Relaxed structures: Pt3Ni

In Pt3Ni, every Pt atom was replaced by Ag or Au. Each began in the structure of Pt3Ni, and the atoms and the lattice relaxed within its symmetry.

Au3Ni (Pm-3m), held on the lattice of Pt3Ni, spin-polarized, relaxed in PBEsol (VASP):
{"group": "Pm-3m", "cell": {"a": 3.824}, "sites": [["Au", "3c", 0, 0.5, 0.5], ["Ni", "1a", 0, 0, 0]]}
